Zr3Ag3In2 (Pmm2)

This crystal was derived from Zr3Ag3Hg2 (Pmm2; itself made from Ag3Sn by substitution) by replacing Hg by In.

Structure relaxed by PBEsol in a DFT program. Relaxed separately: the machine-learned potential PET-OMat-S.

Computing times, on virtual CPUs of a shared Intel Xeon (Granite Rapids) server
Method | k-points | One run
PBEsol | 7×6×7 | 3.4 min on 1 CPU
PET-OMat-S | n/a | under 1 s on 1 CPU
One run is the wall time to compute the 8-atom cell from scratch, at fixed geometry with those k-points, plus any analysis of its bands, orbitals and charges, which differs between methods.

The density of states is a broadened average over interpolated bands, and can be 20% or more from the value at the Fermi level itself.

data_Zr3Ag3In2
_symmetry_space_group_name_H-M 'Pmm2'
_symmetry_Int_Tables_number 25
_cell_length_a 5.012
_cell_length_b 6.264
_cell_length_c 5.073
_cell_angle_alpha 90
_cell_angle_beta 90
_cell_angle_gamma 90
loop_
_atom_site_label
_atom_site_fract_x
_atom_site_fract_y
_atom_site_fract_z
Zr1 0.5 0 0.6825
Zr2 0.5 0.2435 0.1798
Ag1 0 0.5 0.3238
Ag2 0 0.2625 0.8226
In1 0 0 0.3102
In2 0.5 0.5 0.6785

Property | Method and value
Formation energy (eV/atom) | PBEsol gives −0.080, PET-OMat-S gives −0.069
Volume per atom (Å³) | PBEsol gives 19.91, PET-OMat-S gives 21.06
Bulk modulus (GPa) | PET-OMat-S gives 80
Density of states at E_F (states/eV per atom) | PBEsol gives 0.81

It has no band gap in PBEsol, and the states at the Fermi level are mainly Zr d.

At 0 K, PET-OMat-S finds no imaginary vibration in a supercell of 64 atoms.